Crystal record: Ti2SnPtS8 (P2/m)

This crystal was modelled from Ti2SnPtSe8 (P2/m; itself made from PtSe2 by substitution) by replacing Se by S.

r2SCAN+D3(BJ): meta-GGA DFT (VASP), gave the structure
HSE06+D3(BJ): hybrid DFT (VASP), at the r2SCAN+D3(BJ) geometry
rev-vdW-DF2: plane-wave DFT (Quantum ESPRESSO), relaxed for itself

Computing times, on virtual CPUs of a shared Intel Xeon server
Method | k-points | One run
r2SCAN+D3(BJ) (VASP) | 5×8×3 | not given
rev-vdW-DF2 (Quantum ESPRESSO) | 5×8×3 | 6.3 min on 16 CPUs
HSE06+D3(BJ) (VASP) | 3×5×2 | not given
One run is the wall time to compute the 12-atom cell from scratch, at fixed geometry with those k-points, plus any analysis of its bands, orbitals and charges, which differs between methods.

A machine-learned potential finds that this structure, once disturbed, distorts and gains at least 9 meV per atom. Spin-orbit coupling is left out of the properties listed below, though the crystal holds Pt. The formation energy's elemental references include the S8 molecule. The density of states is a broadened average over interpolated bands, and can be 20% or more from the value at the Fermi level itself.

Property | r2SCAN+D3(BJ) | HSE06+D3(BJ) | rev-vdW-DF2
Band gap (eV) | 0.09 | 0.55 | 0.00
Formation energy (eV/atom) | −0.975 | n/a | −0.895
Volume per atom (Å³) | 20.19 | n/a | 20.07
Density of states within 0.4 eV of E_F (states/eV per atom) | n/a | n/a | 0.25

The tight-binding model GFN1-xTB disagrees on the density of states within 0.4 eV of E_F, giving 0.58 states/eV per atom.

data_Ti2SnPtS8
_symmetry_space_group_name_H-M 'P2/m'
_symmetry_Int_Tables_number 10
_cell_length_a 6.06
_cell_length_b 3.508
_cell_length_c 11.4
_cell_angle_alpha 90
_cell_angle_beta 91.19
_cell_angle_gamma 90
loop_
_atom_site_label
_atom_site_fract_x
_atom_site_fract_y
_atom_site_fract_z
Ti1 0.5 0.5 0
Ti2 0.5 0.5 0.5
S1 0.3462 0 0.374
S2 0.1636 0.5 0.116
S3 0.6741 0 0.1191
S4 0.1795 0.5 0.6276
Sn1 0 0 0.5
Pt1 0 0 0